Crystal record: YLuAl4C4 (P4/m)

This crystal was built from YB2C2 (P4/mbm) by replacing 50% of the Y by Lu in an ordered pattern, then replacing B by Al.

We optimised the atoms and lattice with plane-wave r2SCAN in our DFT code, keeping the symmetry. For comparison we relaxed it with PBEsol (our DFT code) and the machine-learned potential PET-MAD-S 1.6.

Computing times, on virtual CPUs of a shared Intel Xeon (Granite Rapids) server
Method | k-points | One run
r2SCAN (our DFT code) | 6×6×9 | 1.7 min on 1 CPU
r2SCAN (VASP) | 6×6×9 | not given
PBEsol (our DFT code) | 6×6×9 | 46 s on 1 CPU
PET-MAD-S 1.6 | n/a | under 1 s on 1 CPU
One run is the wall time to compute the 10-atom cell from scratch, at fixed geometry with those k-points, plus any analysis of its bands, orbitals and charges, which differs between methods.

A machine-learned potential finds that this structure, once disturbed, distorts and gains at least 345 meV per atom. The formation energy's elemental references include diamond-cubic C. The density of states is a broadened average over interpolated bands, and can be 20% or more from the value at the Fermi level itself.

Property | Method and value
Formation energy (eV/atom) | r2SCAN gives 0.068, PBEsol gives 0.211, PET-MAD-S 1.6 gives 0.075
Volume per atom (Å³) | r2SCAN gives 15.01, PBEsol gives 14.69, PET-MAD-S 1.6 gives 15.13
Density of states at E_F (states/eV per atom) | r2SCAN gives 0.27, PBEsol gives 0.29

It has no band gap in r2SCAN, and the states at the Fermi level are mainly Y d and Lu d.

At 0 K, PET-MAD-S 1.6 finds it unstable against strain. In r2SCAN it is unstable against its elements.

data_YLuAl4C4
_symmetry_space_group_name_H-M 'P4/m'
_symmetry_Int_Tables_number 83
_cell_length_a 6.454
_cell_length_b 6.454
_cell_length_c 3.604
_cell_angle_alpha 90
_cell_angle_beta 90
_cell_angle_gamma 90
loop_
_atom_site_label
_atom_site_fract_x
_atom_site_fract_y
_atom_site_fract_z
Al1 0.3709 0.1312 0.5
C1 0.1678 0.3321 0.5
Lu1 0.5 0.5 0
Y1 0 0 0